Crystal record: Fe3V2Sn3 (Ibam)

The starting structure is that of Cr3V2Si3 (Ibam), with Cr replaced by Fe, and Si replaced by Sn.

Method
VASP relaxed the atoms and the lattice in PBE, with PBE PAW potentials (V_pv, Fe_pv, Sn_d), a 520 eV cutoff, Gaussian smearing of 0.1 eV and 6×6×6 k-points along the computed cell's own vectors. The spins are collinear and spin–orbit coupling is left out, so no moment has an orbital part. An atom's moment is the part within a sphere round it, so the atoms' moments needn't add up to the cell's. In a test, such moments on V to Ni lay typically 0.2 to 0.4 μB from measured ordered moments. In a test, a search of spin orders like the one below ended with antiparallel spins for three in four known antiferromagnets, and with parallel ones for seven in eight ferromagnets.

Computing times, on virtual CPUs of a shared Intel Xeon server
Method | k-points | Work | Runs | Total CPU time
PBE (VASP) | 6×6×6 | 1 cell of 16 atoms, relaxed | 5 | 13 h
A total includes any relaxation, mostly from another method's geometry, and further runs for band edges, spin states, other properties or references, whose cells and meshes can differ.

A machine-learned potential finds that the relaxed structure, once disturbed, distorts and gains about 38 meV per atom or more. The PBE formation energy is against the pure elements, each relaxed by the same method, and has no fitted corrections. In a test on known compounds, such values lay typically 0.05 eV per atom from measured enthalpies, and over 0.18 in one case of ten.

Structure
The crystal is orthorhombic, Ibam (No. 72), with a = 9.900 Å, b = 10.137 Å, c = 5.161 Å. These and the sites are of the conventional cell, and the computed one has 16 atoms.

Element | Site | Position | Spin moment in PBE (μB)
V | 8j | 0.2553, 0.4248, 0 | −0.22
Fe | 8j | 0.0846, 0.2391, 0 | 2.26
Fe | 4b | 0, 1/2, 1/4 | 2.35
Sn | 4a | 0, 0, 1/4 | −0.02
Sn | 8j | 0.3411, 0.1697, 0 | −0.06

Results
Property | Method and value
Net spin moment of the 16-atom cell | PBE gives 12.30 μB
Formation energy | PBE gives 0.227 eV/atom
Volume | PBE gives 16.19 Å³ per atom

In PBE the state given has antiparallel spins that don't cancel, and no gap or one of under 0.1 eV. Its spins started with sizes of 2.5 μB on V and 3 μB on Fe. The crystal was first relaxed from a start with parallel spins, and two other patterns of signs were then tried at that geometry. The first state is the one given. The nearest other had antiparallel spins that don't cancel, with a net moment of 8.15 μB for this cell, and lay 42 meV per atom of Fe above it. An order that wasn't tried may lie lower. The relaxation kept the symmetry of the atoms and their starting spins. Any distortions of under 0.02 Å were then averaged out.

As the formation energy is positive, the crystal is unstable against its elements in this method.